Relaxed structures: TaPd2

In TaPd2, one Ta atom in 9 was replaced by In or Sb. All runs used one cell of 27 atoms, in which the atoms and the lattice relaxed.

In substituting for Ta in TaPd2 (Immm), 1 in 9, relaxed in r2SCAN:
{"group": "Immm", "cell": {"a": 8.489, "b": 8.924, "c": 11.19}, "sites": [["In", "2a", 0, 0, 0], ["Pd", "4e", 0.1596, 0.5, 0.5], ["Pd", "8m", 0.1628, 0.5, 0.1655], ["Pd", "8n", 0.1638, 0.166, 0.5], ["Pd", "16o", 0.1655, 0.1712, 0.1685], ["Ta", "4g", 0, 0.3317, 0], ["Ta", "4i", 0, 0, 0.3324], ["Ta", "8l", 0, 0.3325, 0.3334]]}

In substituting for Ta in TaPd2 (Immm), 1 in 9, relaxed in PBEsol:
{"group": "Immm", "cell": {"a": 8.416, "b": 8.703, "c": 11.349}, "sites": [["In", "2a", 0, 0, 0], ["Pd", "4e", 0.16, 0.5, 0.5], ["Pd", "8m", 0.1635, 0.5, 0.1651], ["Pd", "8n", 0.1647, 0.1665, 0.5], ["Pd", "16o", 0.1664, 0.1702, 0.1682], ["Ta", "4g", 0, 0.3324, 0], ["Ta", "4i", 0, 0, 0.3329], ["Ta", "8l", 0, 0.3328, 0.3334]]}

Sb substituting for Ta in TaPd2 (Immm), 1 in 9, relaxed in r2SCAN:
{"group": "Immm", "cell": {"a": 8.472, "b": 8.839, "c": 11.324}, "sites": [["Pd", "4e", 0.1601, 0.5, 0.5], ["Pd", "8m", 0.1628, 0.5, 0.1642], ["Pd", "8n", 0.1644, 0.1667, 0.5], ["Pd", "16o", 0.1664, 0.17, 0.1689], ["Sb", "2a", 0, 0, 0], ["Ta", "4g", 0, 0.3318, 0], ["Ta", "4i", 0, 0, 0.3345], ["Ta", "8l", 0, 0.3334, 0.3326]]}

Sb substituting for Ta in TaPd2 (Immm), 1 in 9, relaxed in PBEsol:
{"group": "Immm", "cell": {"a": 8.402, "b": 8.657, "c": 11.438}, "sites": [["Pd", "4e", 0.1605, 0.5, 0.5], ["Pd", "8m", 0.1634, 0.5, 0.1644], ["Pd", "8n", 0.165, 0.1669, 0.5], ["Pd", "16o", 0.1671, 0.1695, 0.1687], ["Sb", "2a", 0, 0, 0], ["Ta", "4g", 0, 0.3327, 0], ["Ta", "4i", 0, 0, 0.3344], ["Ta", "8l", 0, 0.3333, 0.3328]]}
